ZrTaCoNi3 (Cm)

This crystal was derived from ZrTaCo4 (F-43m) by replacing 75% of the Co by Ni in an ordered pattern, then rearranging the Ni and Co atoms into a pattern of space group Cm.

How was it computed?
VASP relaxed the cell in r2SCAN, with PBE PAW potentials (Co, Ni, Zr_sv, Ta_pv), a 450 eV cutoff, Gaussian smearing of 0.1 eV. A copy was also relaxed with PBEsol (VASP) and the machine-learned potential SevenNet-0.

Computing times, on virtual CPUs of a shared Intel Xeon server
Method | k-points | One run
r2SCAN (VASP) | 8×8×8 | not given
r2SCAN (GPAW) | 8×8×8 | 1.7 h on 8 CPUs
PBEsol (VASP) | 8×8×8 | not given
SevenNet-0 | n/a | 1 s on 1 CPU
One run is the wall time to compute the 12-atom cell from scratch, at fixed geometry with those k-points, plus any analysis of its bands, orbitals and charges, which differs between methods.

The properties listed below are for a state with no moment on Co or Ni. The density of states is a broadened average over interpolated bands, and can be 20% or more from the value at the Fermi level itself. The k-mesh alone can make changes of about 3% in the density of states, so its trend here is hardly resolved.

Where are the atoms?
The crystal is monoclinic (Cm). Its primitive cell in POSCAR format:
ZrTaCoNi3
1.0
3.4085 0.0065 3.3927
-0.0184 3.4046 -3.3862
-3.3912 3.3881 6.8296
Ni Co Zr Ta
6 2 2 2
Direct
0.4392 0.5628 0.1838
0.9434 0.0665 0.6888
0.4392 0.0616 0.1838
0.9434 0.567 0.6888
0.942 0.5638 0.1843
0.1868 0.8113 0.4344
0.4462 0.0667 0.6858
0.6889 0.3125 0.9347
0.9955 0.0014 0.0059
0.4962 0.4948 0.4921
0.8558 0.1237 0.3903
0.3719 0.6195 0.8658

What does the calculation predict?
Property | Method and value
Formation energy (eV/atom) | r2SCAN gives −0.229, PBEsol gives −0.314, SevenNet-0 gives −0.307
Volume per atom (Å³) | r2SCAN gives 13.12, PBEsol gives 12.91, SevenNet-0 gives 13.37
Bulk modulus (GPa) | SevenNet-0 gives 189
Density of states within 0.4 eV of E_F (states/eV per atom) | r2SCAN gives 1.04, PBEsol gives 1.13

It has no band gap in r2SCAN.

What is known of its stability?
At 0 K, SevenNet-0 finds no imaginary vibration in a supercell of 48 atoms. In r2SCAN another ordering, of space group Cm, lies 4 meV/atom lower.